Relaxed structures from a DFT study of Zr on Ga's site in GaN (P63mc)

They can include metastable forms and reference structures, such as a clean host or a free molecule. Learned potentials proposed many of the starting structures, and made any amorphous part.

A periodic cell (Ga35N36Zr, charge +1), relaxed in r2SCAN:
72
Lattice="9.5516 0 0 4.7758 8.2719 0 0 0 10.3689" pbc="T T T"
Ga 3.239 1.849 0.008
Ga 6.325 1.846 0.009
Ga 4.785 4.599 0
Ga 7.94 4.638 0.009
Ga 11.181 4.634 0.008
Ga 6.398 7.31 0.008
Ga 12.721 7.308 0.008
N 4.78 4.594 1.947
N 9.555 7.351 1.946
N 3.186 1.837 1.955
N 6.372 1.836 1.955
N 9.553 1.836 2.034
N 7.965 4.594 1.955
N 11.146 4.593 1.955
N 6.372 7.353 1.954
N 12.739 7.353 1.955
Ga 1.624 0.903 2.637
Ga 4.779 0.912 2.595
Ga 7.933 0.901 2.639
Ga 3.192 3.678 2.595
Ga 6.368 3.678 2.595
Ga 9.556 3.708 2.637
Ga 4.78 6.428 2.595
Ga 7.969 6.436 2.597
Ga 11.142 6.435 2.595
N 4.783 0.92 4.54
N 3.194 3.681 4.541
N 6.373 3.68 4.541
N 4.783 6.434 4.541
N 7.968 6.437 4.542
N 11.149 6.437 4.54
N 1.601 0.921 4.574
N 7.965 0.921 4.575
N 9.559 3.682 4.574
Ga 3.202 1.848 5.18
Ga 6.363 1.848 5.18
Ga 9.559 1.841 5.199
Ga 4.783 4.599 5.185
Ga 7.956 4.604 5.182
Ga 11.162 4.604 5.181
Ga 6.374 7.344 5.182
Ga 12.742 7.342 5.18
Ga 9.558 7.356 5.181
N 3.197 1.844 7.128
N 6.359 1.845 7.128
N 4.78 4.595 7.138
N 7.953 4.6 7.131
N 11.158 4.599 7.128
N 6.371 7.34 7.13
N 12.739 7.337 7.128
N 9.556 7.352 7.133
N 9.554 1.835 7.184
Ga 1.631 0.899 7.724
Ga 7.925 0.896 7.719
Ga 9.556 3.714 7.725
Ga 4.778 0.916 7.765
Ga 3.191 3.678 7.77
Ga 6.369 3.677 7.771
Ga 4.78 6.429 7.77
Ga 7.966 6.434 7.766
Ga 11.144 6.433 7.766
N 1.703 0.871 9.69
N 4.782 0.914 9.719
N 7.858 0.86 9.688
N 3.193 3.68 9.728
N 6.38 3.677 9.729
N 9.566 3.792 9.69
N 4.785 6.442 9.729
N 7.975 6.439 9.718
N 11.143 6.437 9.719
Zr 9.55 1.833 10.326
Ga 9.559 7.355 10.367

A periodic cell (Ga69N70Zr, charge +1), relaxed in r2SCAN:
140
Lattice="9.5516 5.5146 -5.1844 3.1839 11.0292 5.1844 11.1435 -2.7573 5.1844" pbc="T T T"
N 7.956 4.593 -3.23
N 11.143 4.596 -3.23
N 9.55 7.353 -3.169
Ga 6.362 3.67 -2.582
Ga 9.551 3.674 -2.586
Ga 7.928 6.416 -2.557
Ga 11.173 6.418 -2.554
N 1.696 0.862 -0.67
N 6.368 3.675 -0.633
N 9.548 3.679 -0.637
N 12.727 3.677 -0.637
N 15.888 3.668 -0.638
N 7.957 6.431 -0.625
N 11.148 6.431 -0.621
N 14.327 6.434 -0.63
N 9.552 9.194 -0.62
N 12.736 9.19 -0.631
N 11.145 11.946 -0.63
Ga 3.251 1.842 0.011
Ga 6.385 1.839 0.01
Ga 9.549 1.842 -0.006
Ga 12.741 1.841 -0.007
Ga 4.783 4.599 0.01
Ga 7.957 4.592 0.01
Ga 11.139 4.59 0.009
Ga 14.31 4.597 0.008
Ga 17.443 4.597 0.008
Ga 6.364 7.352 0.01
Ga 9.551 7.352 0.007
Ga 12.738 7.357 0.015
Ga 15.914 7.359 0.009
Ga 7.954 10.108 0.009
Ga 11.149 10.11 0.015
Ga 14.328 10.11 0.01
Ga 12.739 12.859 0.009
N 9.541 1.851 1.949
N 12.749 1.851 1.948
N 4.77 -0.916 1.956
N 3.185 1.839 1.959
N 6.368 1.84 1.961
N 15.92 1.839 1.959
N 1.593 4.597 1.959
N 4.775 4.595 1.96
N 7.954 4.598 1.957
N 11.142 4.597 1.959
N 14.328 4.599 1.957
N 17.508 4.594 1.955
N 6.367 7.347 1.957
N 9.551 7.352 1.956
N 12.737 7.355 1.964
N 15.921 7.355 1.961
N 19.104 7.352 1.955
N 7.96 10.108 1.959
N 11.146 10.11 1.964
N 14.328 10.111 1.963
N 17.51 10.11 1.961
N 9.556 12.867 1.957
N 12.739 12.868 1.961
N 15.919 12.867 1.961
Ga 11.146 0.967 2.546
Ga 4.782 0.917 2.605
Ga 7.957 0.922 2.593
Ga 14.33 0.921 2.592
Ga 3.188 3.679 2.605
Ga 6.367 3.679 2.601
Ga 9.546 3.69 2.593
Ga 12.737 3.688 2.595
Ga 15.91 3.675 2.602
Ga 4.777 6.432 2.601
Ga 7.96 6.434 2.597
Ga 11.143 6.436 2.596
Ga 14.328 6.436 2.597
Ga 17.508 6.435 2.599
Ga 20.696 6.468 2.631
Ga 6.377 9.179 2.593
Ga 9.553 9.189 2.596
Ga 12.739 9.193 2.604
Ga 15.918 9.193 2.603
Ga 19.102 9.196 2.598
Ga 7.971 11.944 2.595
Ga 11.146 11.948 2.597
Ga 14.329 11.946 2.603
Ga 17.512 11.949 2.595
Ga 15.923 14.702 2.598
N 9.447 -1.899 4.515
N 11.147 1.036 4.514
N 9.544 3.703 4.546
N 12.746 3.703 4.548
N 7.964 6.435 4.549
N 11.145 6.437 4.547
N 14.332 6.437 4.547
N 17.514 6.428 4.547
N 6.388 9.17 4.546
N 9.556 9.188 4.547
N 19.101 9.182 4.547
N 7.99 11.942 4.548
N 11.15 11.949 4.547
N 17.51 11.946 4.546
N 20.674 11.924 4.546
N 7.963 0.917 4.55
N 14.327 0.917 4.55
N 6.368 3.677 4.553
N 15.919 3.675 4.552
N 4.778 6.432 4.553
N 3.185 9.193 4.551
N 12.741 9.193 4.564
N 15.918 9.192 4.562
N 14.329 11.944 4.562
Zr 11.143 -0.921 5.135
Ga 9.518 1.894 5.192
Ga 12.773 1.893 5.195
Ga 7.951 4.607 5.192
Ga 11.144 4.606 5.189
Ga 14.337 4.609 5.194
Ga 6.374 7.339 5.192
Ga 12.737 7.347 5.179
Ga 15.922 7.348 5.179
Ga 9.554 7.354 5.188
Ga 4.808 10.052 5.192
Ga 7.97 10.104 5.189
Ga 11.14 10.113 5.179
Ga 14.329 10.11 5.204
Ga 17.517 10.112 5.177
Ga 20.689 10.093 5.192
Ga 22.255 12.807 5.192
Ga 19.093 12.861 5.191
N 11.143 4.59 7.14
N 14.329 4.595 7.146
N 12.732 7.336 7.134
N 15.924 7.338 7.134
N 9.551 7.353 7.141
N 11.127 10.116 7.134
N 17.529 10.115 7.132
N 14.328 10.111 7.196
Ga 12.694 9.168 7.731
Ga 15.962 9.169 7.73
Ga 12.737 3.683 7.789
Ga 11.134 6.424 7.779
Ga 14.329 6.43 7.777
Ga 9.539 9.188 7.779

A periodic cell (Ga35N36Zr, charge +1), relaxed in HSE06:
72
Lattice="9.5516 0 0 4.7758 8.2719 0 0 0 10.3689" pbc="T T T"
Ga 3.234 1.848 0.007
Ga 6.327 1.845 0.008
Ga 4.786 4.6 -0.001
Ga 7.944 4.636 0.007
Ga 11.178 4.631 0.007
Ga 6.397 7.315 0.006
Ga 12.721 7.311 0.008
Ga 9.559 7.355 0
N 4.78 4.595 1.948
N 9.555 7.351 1.949
N 3.185 1.837 1.955
N 6.372 1.836 1.956
N 9.552 1.836 2.015
N 7.965 4.593 1.954
N 11.145 4.592 1.955
N 6.371 7.354 1.954
N 12.739 7.352 1.955
Ga 1.621 0.904 2.632
Ga 4.778 0.913 2.596
Ga 7.935 0.902 2.634
Ga 3.192 3.678 2.595
Ga 6.367 3.678 2.595
Ga 9.555 3.705 2.632
Ga 4.78 6.428 2.594
Ga 7.967 6.435 2.597
Ga 11.142 6.434 2.596
N 4.784 0.92 4.542
N 3.195 3.681 4.542
N 6.375 3.681 4.542
N 4.785 6.435 4.542
N 7.97 6.438 4.543
N 11.15 6.437 4.542
N 1.601 0.921 4.57
N 7.965 0.92 4.571
N 9.56 3.68 4.571
Ga 3.202 1.848 5.179
Ga 6.364 1.848 5.18
Ga 9.559 1.841 5.198
Ga 4.784 4.599 5.183
Ga 7.958 4.604 5.181
Ga 11.162 4.604 5.18
Ga 6.376 7.344 5.181
Ga 12.743 7.343 5.179
Ga 9.56 7.356 5.183
N 3.197 1.844 7.128
N 6.359 1.844 7.129
N 4.78 4.595 7.139
N 7.954 4.599 7.131
N 11.158 4.599 7.129
N 6.372 7.34 7.131
N 12.738 7.337 7.129
N 9.555 7.352 7.136
N 9.553 1.835 7.186
Ga 1.63 0.9 7.724
Ga 7.925 0.896 7.721
Ga 9.557 3.713 7.725
Ga 4.778 0.916 7.768
Ga 3.191 3.678 7.771
Ga 6.369 3.677 7.771
Ga 4.78 6.43 7.771
Ga 7.965 6.434 7.768
Ga 11.144 6.432 7.768
N 1.687 0.88 9.694
N 4.781 0.916 9.723
N 7.872 0.868 9.694
N 3.193 3.68 9.73
N 6.382 3.677 9.731
N 9.566 3.774 9.695
N 4.785 6.444 9.73
N 7.973 6.439 9.722
N 11.144 6.436 9.723
Zr 9.549 1.833 10.325

A periodic cell (Ga35N36Zr, net moment 1 μB), relaxed in HSE06:
72
Lattice="9.5516 0 0 4.7758 8.2719 0 0 0 10.3689" pbc="T T T"
Ga 6.323 1.848 0.01
Ga 3.234 1.851 0.009
Ga 4.784 4.6 0
Ga 7.94 4.635 0.007
Ga 11.178 4.628 0.008
Ga 6.394 7.312 0.007
Ga 12.723 7.309 0.008
Ga 9.558 7.355 0.001
N 4.781 4.596 1.949
N 9.557 7.352 1.949
N 3.188 1.838 1.957
N 6.371 1.837 1.957
N 9.553 1.834 2.017
N 7.965 4.596 1.955
N 11.148 4.595 1.956
N 6.373 7.353 1.954
N 12.739 7.352 1.955
Ga 1.624 0.902 2.63
Ga 4.779 0.913 2.599
Ga 7.934 0.9 2.633
Ga 3.193 3.679 2.595
Ga 6.368 3.679 2.595
Ga 9.557 3.706 2.628
Ga 4.78 6.429 2.595
Ga 7.969 6.436 2.599
Ga 11.143 6.435 2.599
N 4.782 0.918 4.545
N 3.193 3.681 4.542
N 6.373 3.68 4.542
N 4.783 6.434 4.542
N 7.969 6.437 4.544
N 11.148 6.436 4.544
N 1.599 0.92 4.569
N 7.964 0.919 4.571
N 9.558 3.679 4.567
Ga 3.2 1.847 5.178
Ga 6.364 1.847 5.18
Ga 9.557 1.839 5.197
Ga 4.784 4.598 5.183
Ga 7.958 4.602 5.18
Ga 11.16 4.602 5.179
Ga 6.375 7.343 5.179
Ga 12.742 7.342 5.18
Ga 9.559 7.355 5.184
N 3.198 1.845 7.126
N 6.36 1.845 7.129
N 4.782 4.596 7.136
N 7.955 4.601 7.129
N 11.158 4.6 7.128
N 6.373 7.342 7.129
N 12.738 7.34 7.13
N 9.556 7.353 7.137
N 9.554 1.836 7.181
Ga 1.63 0.901 7.724
Ga 7.928 0.899 7.723
Ga 9.557 3.712 7.724
Ga 4.778 0.918 7.769
Ga 3.192 3.679 7.771
Ga 6.37 3.678 7.772
Ga 4.78 6.431 7.77
Ga 7.966 6.434 7.769
Ga 11.146 6.432 7.769
N 1.694 0.876 9.692
N 4.779 0.915 9.723
N 7.867 0.868 9.696
N 3.192 3.68 9.728
N 6.378 3.677 9.73
N 9.563 3.776 9.693
N 4.783 6.441 9.728
N 7.973 6.439 9.721
N 11.143 6.435 9.723
Zr 9.557 1.828 10.323

A periodic cell (Ga35N36Zr, charge +1), relaxed in DD-RSH-CAM:
72
Lattice="9.5516 0 0 4.7758 8.2719 0 0 0 10.3689" pbc="T T T"
Ga 3.234 1.848 0.006
Ga 6.327 1.845 0.007
Ga 7.944 4.636 0.006
Ga 11.178 4.631 0.006
Ga 6.397 7.315 0.006
Ga 12.721 7.311 0.007
Ga 9.559 7.355 0
N 4.779 4.594 1.948
N 9.554 7.351 1.95
N 3.185 1.837 1.956
N 6.372 1.836 1.956
N 9.552 1.836 2.013
N 7.965 4.593 1.955
N 11.145 4.592 1.956
N 6.371 7.354 1.954
N 12.738 7.352 1.956
Ga 1.621 0.904 2.632
Ga 4.778 0.913 2.596
Ga 7.935 0.902 2.634
Ga 3.192 3.678 2.594
Ga 6.367 3.678 2.594
Ga 9.555 3.705 2.632
Ga 4.78 6.428 2.593
Ga 7.967 6.435 2.596
Ga 11.142 6.434 2.596
N 4.784 0.92 4.543
N 3.195 3.681 4.542
N 6.375 3.681 4.542
N 4.785 6.435 4.542
N 7.97 6.438 4.543
N 11.15 6.437 4.543
N 1.601 0.921 4.571
N 7.965 0.921 4.572
N 9.56 3.681 4.571
Ga 3.201 1.848 5.179
Ga 6.364 1.848 5.179
Ga 9.559 1.841 5.197
Ga 4.784 4.599 5.182
Ga 7.958 4.604 5.181
Ga 11.162 4.603 5.179
Ga 6.376 7.344 5.18
Ga 12.743 7.343 5.179
Ga 9.56 7.356 5.182
N 3.197 1.844 7.129
N 6.359 1.843 7.13
N 4.78 4.595 7.139
N 7.954 4.599 7.132
N 11.157 4.599 7.13
N 6.371 7.34 7.131
N 12.738 7.337 7.129
N 9.555 7.351 7.137
N 9.553 1.835 7.186
Ga 1.63 0.9 7.723
Ga 7.926 0.897 7.72
Ga 9.557 3.713 7.724
Ga 4.778 0.916 7.767
Ga 3.191 3.678 7.771
Ga 6.369 3.677 7.771
Ga 4.78 6.43 7.77
Ga 7.965 6.434 7.767
Ga 11.145 6.432 7.767
N 1.683 0.882 9.696
N 4.781 0.916 9.723
N 7.876 0.87 9.695
N 3.193 3.68 9.73
N 6.382 3.677 9.731
N 9.566 3.77 9.696
N 4.785 6.444 9.731
N 7.973 6.439 9.722
N 11.144 6.436 9.723
Zr 9.55 1.833 10.326
Ga 4.786 4.6 10.367

A periodic cell (Ga35N36Zr, net moment 1 μB), relaxed in DD-RSH-CAM:
72
Lattice="9.5516 0 0 4.7758 8.2719 0 0 0 10.3689" pbc="T T T"
Ga 6.324 1.847 0.009
Ga 3.234 1.85 0.008
Ga 4.784 4.599 -0.001
Ga 7.941 4.635 0.006
Ga 11.177 4.628 0.007
Ga 6.394 7.312 0.006
Ga 12.722 7.31 0.007
Ga 9.558 7.354 0
N 4.781 4.596 1.949
N 9.556 7.352 1.949
N 3.188 1.838 1.957
N 6.371 1.837 1.957
N 9.553 1.835 2.013
N 7.965 4.596 1.955
N 11.148 4.595 1.956
N 6.373 7.353 1.954
N 12.74 7.352 1.955
Ga 1.624 0.903 2.63
Ga 4.779 0.913 2.599
Ga 7.934 0.901 2.633
Ga 3.193 3.679 2.595
Ga 6.368 3.679 2.594
Ga 9.557 3.706 2.628
Ga 4.78 6.429 2.594
Ga 7.969 6.436 2.598
Ga 11.143 6.435 2.598
N 4.782 0.919 4.545
N 3.193 3.681 4.543
N 6.373 3.68 4.543
N 4.783 6.434 4.543
N 7.969 6.437 4.545
N 11.148 6.436 4.544
N 1.6 0.92 4.57
N 7.964 0.919 4.572
N 9.558 3.679 4.568
Ga 3.2 1.847 5.178
Ga 6.364 1.847 5.179
Ga 9.558 1.839 5.197
Ga 4.784 4.598 5.182
Ga 7.958 4.602 5.179
Ga 11.16 4.602 5.179
Ga 6.375 7.343 5.179
Ga 12.742 7.342 5.18
Ga 9.559 7.355 5.183
N 3.198 1.845 7.127
N 6.36 1.845 7.129
N 4.782 4.596 7.137
N 7.955 4.601 7.13
N 11.158 4.6 7.129
N 6.373 7.342 7.129
N 12.738 7.34 7.13
N 9.556 7.353 7.138
N 9.554 1.836 7.182
Ga 1.63 0.901 7.724
Ga 7.928 0.899 7.723
Ga 9.557 3.712 7.724
Ga 4.778 0.918 7.768
Ga 3.192 3.679 7.771
Ga 6.37 3.678 7.771
Ga 4.78 6.431 7.77
Ga 7.966 6.434 7.768
Ga 11.146 6.432 7.769
N 1.688 0.879 9.694
N 4.779 0.915 9.723
N 7.875 0.873 9.698
N 3.192 3.68 9.729
N 6.379 3.677 9.73
N 9.563 3.769 9.695
N 4.783 6.442 9.729
N 7.972 6.439 9.722
N 11.143 6.435 9.724
Zr 9.558 1.829 10.324
